Relaxed structures: Ag3PO4

In Ag3PO4, one P atom in 8 was replaced by Ge or As. All runs used one cell of 64 atoms, in which the atoms and the lattice relaxed.

Ag3PO4 (R3c), relaxed in r2SCAN+rVV10:
{"group": "R3c", "cell": {"a": 8.471, "c": 10.348}, "sites": [["Ag", "18b", 0.1011, 0.4002, 0.6688], ["O", "6a", 0, 0, 0.4223], ["O", "18b", 0.1994, 0.0897, 0.7235], ["P", "6a", 0, 0, 0.2707]]}

Ge substituting for P in Ag3PO4 (R3c), 1 in 8, relaxed in r2SCAN:
{"group": "R3", "cell": {"a": 17.04, "c": 10.432}, "sites": [["Ag", "9b", 0.0116, 0.1329, 0.5106], ["Ag", "9b", 0.0132, 0.3818, 0.0028], ["Ag", "9b", 0.015, 0.6304, 0.5015], ["Ag", "9b", 0.0193, 0.8871, 0.0061], ["Ag", "9b", 0.0357, 0.8197, 0.3414], ["Ag", "9b", 0.038, 0.2162, 0.8372], ["Ag", "9b", 0.1807, 0.7165, 0.3342], ["Ag", "9b", 0.1844, 0.4685, 0.8352], ["Ge", "3a", 0, 0, 0.767], ["O", "3a", 0, 0, 0.4292], ["O", "3a", 0, 0, 0.9378], ["O", "9b", 0.0399, 0.5961, 0.2193], ["O", "9b", 0.0444, 0.0992, 0.2323], ["O", "9b", 0.0454, 0.4455, 0.7232], ["O", "9b", 0.0486, 0.4517, 0.2188], ["O", "9b", 0.0514, 0.9383, 0.7142], ["O", "9b", 0.0558, 0.5992, 0.7216], ["O", "9b", 0.1662, 0.8323, 0.2528], ["O", "9b", 0.1683, 0.3374, 0.7511], ["O", "9b", 0.2115, 0.7798, 0.0543], ["O", "9b", 0.214, 0.4377, 0.5553], ["P", "3a", 0, 0, 0.2797], ["P", "9b", 0.0005, 0.5, 0.7692], ["P", "9b", 0.1687, 0.3382, 0.6007]]}

Ge substituting for P in Ag3PO4 (R3c), 1 in 8, relaxed in PBEsol:
{"group": "R3", "cell": {"a": 16.843, "c": 10.506}, "sites": [["Ag", "9b", 0.0184, 0.1346, 0.5086], ["Ag", "9b", 0.0187, 0.3859, 0.9995], ["Ag", "9b", 0.0203, 0.632, 0.4969], ["Ag", "9b", 0.0244, 0.8915, 0.0041], ["Ag", "9b", 0.033, 0.8131, 0.336], ["Ag", "9b", 0.0366, 0.219, 0.8313], ["Ag", "9b", 0.1857, 0.7215, 0.3315], ["Ag", "9b", 0.1891, 0.4697, 0.8326], ["Ge", "3a", 0, 0, 0.7667], ["O", "3a", 0, 0, 0.4326], ["O", "3a", 0, 0, 0.9384], ["O", "9b", 0.0004, 0.5009, 0.9217], ["O", "9b", 0.0371, 0.5969, 0.2206], ["O", "9b", 0.0418, 0.1008, 0.2363], ["O", "9b", 0.0432, 0.4411, 0.7261], ["O", "9b", 0.0488, 0.9338, 0.7153], ["O", "9b", 0.0521, 0.4535, 0.2211], ["O", "9b", 0.0603, 0.6004, 0.7236], ["O", "9b", 0.1684, 0.3373, 0.7531], ["O", "9b", 0.2091, 0.7763, 0.0571], ["O", "9b", 0.2112, 0.4399, 0.5589], ["P", "3a", 0, 0, 0.2823], ["P", "9b", 0.001, 0.4999, 0.7703], ["P", "9b", 0.1686, 0.3386, 0.6018]]}

Ge substituting for P in Ag3PO4 (R3c), 1 in 8, relaxed in r2SCAN+rVV10:
{"group": "R3", "cell": {"a": 16.957, "c": 10.337}, "sites": [["Ag", "9b", 0.0111, 0.1335, 0.5099], ["Ag", "9b", 0.0135, 0.3818, 0.002], ["Ag", "9b", 0.0145, 0.6305, 0.5017], ["Ag", "9b", 0.0196, 0.8869, 0.0061], ["Ag", "9b", 0.0358, 0.8195, 0.3422], ["Ag", "9b", 0.0375, 0.2165, 0.8376], ["Ag", "9b", 0.1805, 0.7159, 0.3345], ["Ag", "9b", 0.1846, 0.4695, 0.8346], ["Ge", "3a", 0, 0, 0.7668], ["O", "3a", 0, 0, 0.4309], ["O", "3a", 0, 0, 0.9389], ["O", "9b", 0.0409, 0.5968, 0.2197], ["O", "9b", 0.0457, 0.0997, 0.2323], ["O", "9b", 0.046, 0.4459, 0.7226], ["O", "9b", 0.0477, 0.4507, 0.2181], ["O", "9b", 0.0527, 0.939, 0.7139], ["O", "9b", 0.0552, 0.5996, 0.7211], ["O", "9b", 0.1663, 0.8321, 0.2537], ["O", "9b", 0.1681, 0.3377, 0.7525], ["O", "9b", 0.2124, 0.7801, 0.0534], ["O", "9b", 0.2153, 0.4383, 0.555], ["P", "3a", 0, 0, 0.2802], ["P", "9b", 0.0003, 0.5, 0.7689], ["P", "9b", 0.1688, 0.3384, 0.6009]]}

As substituting for P in Ag3PO4 (R3c), 1 in 8, relaxed in r2SCAN:
{"group": "R3", "cell": {"a": 17.059, "c": 10.481}, "sites": [["Ag", "9b", 0.0158, 0.1351, 0.5009], ["Ag", "9b", 0.0169, 0.6317, 0.5016], ["Ag", "9b", 0.0172, 0.3843, 0.0016], ["Ag", "9b", 0.0185, 0.8844, 0.0058], ["Ag", "9b", 0.034, 0.8164, 0.3367], ["Ag", "9b", 0.0365, 0.2215, 0.837], ["Ag", "9b", 0.1803, 0.7171, 0.3335], ["Ag", "9b", 0.1848, 0.468, 0.8348], ["As", "3a", 0, 0, 0.769], ["O", "3a", 0, 0, 0.4259], ["O", "3a", 0, 0, 0.9333], ["O", "9b", 0.001, 0.5003, 0.9204], ["O", "9b", 0.0404, 0.5969, 0.222], ["O", "9b", 0.0429, 0.099, 0.2294], ["O", "9b", 0.0433, 0.4445, 0.7236], ["O", "9b", 0.0491, 0.9403, 0.7187], ["O", "9b", 0.0523, 0.4544, 0.2234], ["O", "9b", 0.0553, 0.599, 0.7236], ["O", "9b", 0.1684, 0.8312, 0.7524], ["O", "9b", 0.2098, 0.7775, 0.0579], ["O", "9b", 0.211, 0.4355, 0.5552], ["P", "3a", 0, 0, 0.2764], ["P", "9b", 0.0001, 0.5001, 0.7706], ["P", "9b", 0.1679, 0.3366, 0.6024]]}

As substituting for P in Ag3PO4 (R3c), 1 in 8, relaxed in PBEsol:
{"group": "R3", "cell": {"a": 16.818, "c": 10.631}, "sites": [["Ag", "9b", 0.0211, 0.1357, 0.498], ["Ag", "9b", 0.0225, 0.6327, 0.4974], ["Ag", "9b", 0.0228, 0.3882, 0.9972], ["Ag", "9b", 0.0236, 0.8885, 0.0014], ["Ag", "9b", 0.0326, 0.8111, 0.3323], ["Ag", "9b", 0.0357, 0.2257, 0.8327], ["Ag", "9b", 0.1853, 0.721, 0.3298], ["Ag", "9b", 0.1904, 0.4691, 0.831], ["As", "3a", 0, 0, 0.7698], ["O", "3a", 0, 0, 0.4268], ["O", "3a", 0, 0, 0.9344], ["O", "9b", 0.0014, 0.5004, 0.9223], ["O", "9b", 0.0371, 0.5982, 0.2245], ["O", "9b", 0.0396, 0.1006, 0.2322], ["O", "9b", 0.0405, 0.4401, 0.7268], ["O", "9b", 0.0467, 0.9357, 0.7215], ["O", "9b", 0.0573, 0.4574, 0.2264], ["O", "9b", 0.0598, 0.6008, 0.7271], ["O", "9b", 0.1684, 0.8313, 0.7535], ["O", "9b", 0.2069, 0.7728, 0.0622], ["O", "9b", 0.2074, 0.4371, 0.5583], ["P", "3a", 0, 0, 0.2773], ["P", "9b", 0.0002, 0.5002, 0.7724], ["P", "9b", 0.1676, 0.3366, 0.6033]]}

As substituting for P in Ag3PO4 (R3c), 1 in 8, relaxed in r2SCAN+rVV10:
{"group": "R3", "cell": {"a": 16.982, "c": 10.374}, "sites": [["Ag", "9b", 0.0159, 0.1357, 0.5008], ["Ag", "9b", 0.0167, 0.6321, 0.5015], ["Ag", "9b", 0.0172, 0.3839, 0.0017], ["Ag", "9b", 0.0184, 0.884, 0.0059], ["Ag", "9b", 0.0336, 0.8161, 0.3371], ["Ag", "9b", 0.0361, 0.2211, 0.8368], ["Ag", "9b", 0.1804, 0.7165, 0.3335], ["Ag", "9b", 0.1846, 0.4686, 0.8348], ["As", "3a", 0, 0, 0.7689], ["O", "3a", 0, 0, 0.4277], ["O", "3a", 0, 0, 0.9346], ["O", "9b", 0.0007, 0.5002, 0.9217], ["O", "9b", 0.0417, 0.5974, 0.2214], ["O", "9b", 0.0444, 0.0995, 0.2293], ["O", "9b", 0.0447, 0.4452, 0.7235], ["O", "9b", 0.0507, 0.9413, 0.7181], ["O", "9b", 0.0513, 0.4529, 0.2231], ["O", "9b", 0.0545, 0.5995, 0.7232], ["O", "9b", 0.1684, 0.831, 0.7537], ["O", "9b", 0.2111, 0.7784, 0.0569], ["O", "9b", 0.2126, 0.4361, 0.5545], ["P", "3a", 0, 0, 0.2768], ["P", "9b", 0.0001, 0.5001, 0.7706], ["P", "9b", 0.168, 0.3368, 0.6024]]}
